Relaxed structures: BaPdCuSb2

One point defect at a time was put into BaPdCuSb2: Cu-on-Sb antisite (5-fold site); C interstitial. The perfect cell has 30 atoms. Its lattice was held, and the atoms relaxed.

A neutral Cu-on-Sb antisite (5-fold site) in BaPdCuSb2 (P4/nmm), 30-atom cell, relaxed in r2SCAN:
{"group": "Cmm2", "cell": {"a": 6.666, "b": 19.998, "c": 10.878}, "sites": [["Ba", "2a", 0, 0, 0.2413], ["Ba", "2b", 0, 0.5, 0.7617], ["Ba", "4e", 0, 0.1669, 0.7616], ["Ba", "4e", 0, 0.3325, 0.2382], ["Cu", "2a", 0, 0, 0.8863], ["Cu", "4c", 0.25, 0.25, 0.9989], ["Cu", "8f", 0.2335, 0.0786, 0.9987], ["Pd", "2a", 0, 0, 0.6292], ["Pd", "2b", 0, 0.5, 0.3751], ["Pd", "4e", 0, 0.1659, 0.376], ["Pd", "4e", 0, 0.3327, 0.6231], ["Sb", "2b", 0, 0.5, 0.1152], ["Sb", "4c", 0.25, 0.25, 0.4992], ["Sb", "4e", 0, 0.1652, 0.1191], ["Sb", "4e", 0, 0.3354, 0.8781], ["Sb", "8f", 0.2497, 0.417, 0.5019]]}

A neutral Cu-on-Sb antisite (5-fold site) in BaPdCuSb2 (P4/nmm), 30-atom cell, relaxed in PBEsol:
{"group": "Cmm2", "cell": {"a": 6.592, "b": 19.777, "c": 10.721}, "sites": [["Ba", "2a", 0, 0, 0.2406], ["Ba", "2b", 0, 0.5, 0.7614], ["Ba", "4e", 0, 0.1668, 0.7619], ["Ba", "4e", 0, 0.3325, 0.2383], ["Cu", "2a", 0, 0, 0.8824], ["Cu", "4c", 0.25, 0.25, 0.9996], ["Cu", "8f", 0.2323, 0.0784, 0.9978], ["Pd", "2a", 0, 0, 0.6321], ["Pd", "2b", 0, 0.5, 0.3722], ["Pd", "4e", 0, 0.1659, 0.3738], ["Pd", "4e", 0, 0.3328, 0.626], ["Sb", "2b", 0, 0.5, 0.1153], ["Sb", "4c", 0.25, 0.25, 0.4994], ["Sb", "4e", 0, 0.1654, 0.1197], ["Sb", "4e", 0, 0.3357, 0.8797], ["Sb", "8f", 0.2499, 0.417, 0.5019]]}

A neutral C interstitial in BaPdCuSb2 (P4/nmm), 30-atom cell, relaxed in r2SCAN:
{"group": "C2/m", "cell": {"a": 6.666, "b": 19.998, "c": 10.878, "beta": 90.0}, "sites": [["Ba", "4i", 0.2415, 0.5, 0.2686], ["Ba", "8j", 0.25, 0.3325, 0.7465], ["C", "2d", 0, 0.5, 0.5], ["Cu", "4h", 0, 0.0932, 0.5], ["Cu", "4h", 0, 0.2547, 0.5], ["Cu", "4h", 0, 0.4024, 0.5], ["Pd", "4i", 0.2472, 0.5, 0.8686], ["Pd", "8j", 0.2495, 0.1656, 0.8789], ["Sb", "4g", 0, 0.0812, 0], ["Sb", "4g", 0, 0.2501, 0], ["Sb", "4g", 0, 0.4177, 0], ["Sb", "4i", 0.2277, 0, 0.3859], ["Sb", "8j", 0.2432, 0.1707, 0.6271]]}

A neutral C interstitial in BaPdCuSb2 (P4/nmm), 30-atom cell, relaxed in PBEsol:
{"group": "C2/m", "cell": {"a": 6.592, "b": 19.777, "c": 10.721, "beta": 90.0}, "sites": [["Ba", "4i", 0.2401, 0.5, 0.2688], ["Ba", "8j", 0.2497, 0.3328, 0.7467], ["C", "2d", 0, 0.5, 0.5], ["Cu", "4h", 0, 0.0935, 0.5], ["Cu", "4h", 0, 0.2547, 0.5], ["Cu", "4h", 0, 0.4022, 0.5], ["Pd", "4i", 0.2475, 0.5, 0.8668], ["Pd", "8j", 0.2497, 0.1657, 0.8772], ["Sb", "4g", 0, 0.0813, 0], ["Sb", "4g", 0, 0.25, 0], ["Sb", "4g", 0, 0.4178, 0], ["Sb", "4i", 0.2241, 0, 0.3854], ["Sb", "8j", 0.2425, 0.1712, 0.6273]]}
